Tetragonal ScPd2Cu from first principles

The starting structure is a calculated one from the Alexandria database (agm002354501).

How was it computed?
r2SCAN: meta-GGA DFT (our DFT code), gave the structure
HSE06: hybrid DFT (our DFT code), relaxed for itself

Computing times, on virtual CPUs of a shared AMD EPYC server
Method | k-points | One run
r2SCAN (our DFT code) | 10×10×11 | 45 s on 1 CPU
MS2 (GPAW) | 10×10×11 | not given
HSE06 (our DFT code) | 8×8×9 | 33 s on 4 CPUs
One run is the wall time to compute the 4-atom cell from scratch, at fixed geometry with those k-points, plus any analysis of its bands, orbitals and charges, which differs between methods.

The plasma energy is the unscreened one, from the bands' slopes on the Fermi surface, which was sampled on a fine grid of its own, and not on the k-mesh. It is not the plasmon's energy, which is shifted by transitions between bands. Among metals that have been measured, Drude fits to optical data mostly come within 10% of such values for simple and noble metals. They are up to about 40% lower for transition metals and their compounds, and lower still for strongly correlated ones. The mean over directions is a root mean square. The resistivity is only the part that phonons cause in a perfect, ordered crystal, by the Boltzmann equation with harmonic phonons and no thermal expansion. In tests, half of 74 compounds measured 1.1 to 2 times r2SCAN's value, or 1.2 to 2.1 times PBEsol's, in part from their defects. A quarter measured more, carbides often several times as much, and a few about a third less than was computed. The mean over directions is the inverse of the mean conductivity, and is near a polycrystal's value. HSE06 tends to make a metal's bands too wide and its moments too large, so a GGA is often nearer to measurement.

Where are the atoms?
{"space_group": "P4/mmm (No. 123)", "abc_angstrom": [4.021, 4.021, 3.697], "angles": [90, 90, 90], "sites": [["Sc", "1a", 0, 0, 0], ["Cu", "1c", 0.5, 0.5, 0], ["Pd", "2e", 0, 0.5, 0.5]]}

What is known of its stability?
At 0 K, r2SCAN finds no imaginary vibration in a supercell of 144 atoms.

What does the calculation predict?
Property | Method and value
Formation energy (eV/atom) | r2SCAN gives −0.730, HSE06 gives −0.849
Volume per atom (Å³) | r2SCAN gives 14.94, HSE06 gives 15.13
Resistivity from phonons at 300 K (mean over directions), in μΩ cm | r2SCAN gives 17.0
Drude plasma energy (mean over directions), in eV | r2SCAN gives 2.70

It has no band gap in r2SCAN. It has none in HSE06 either.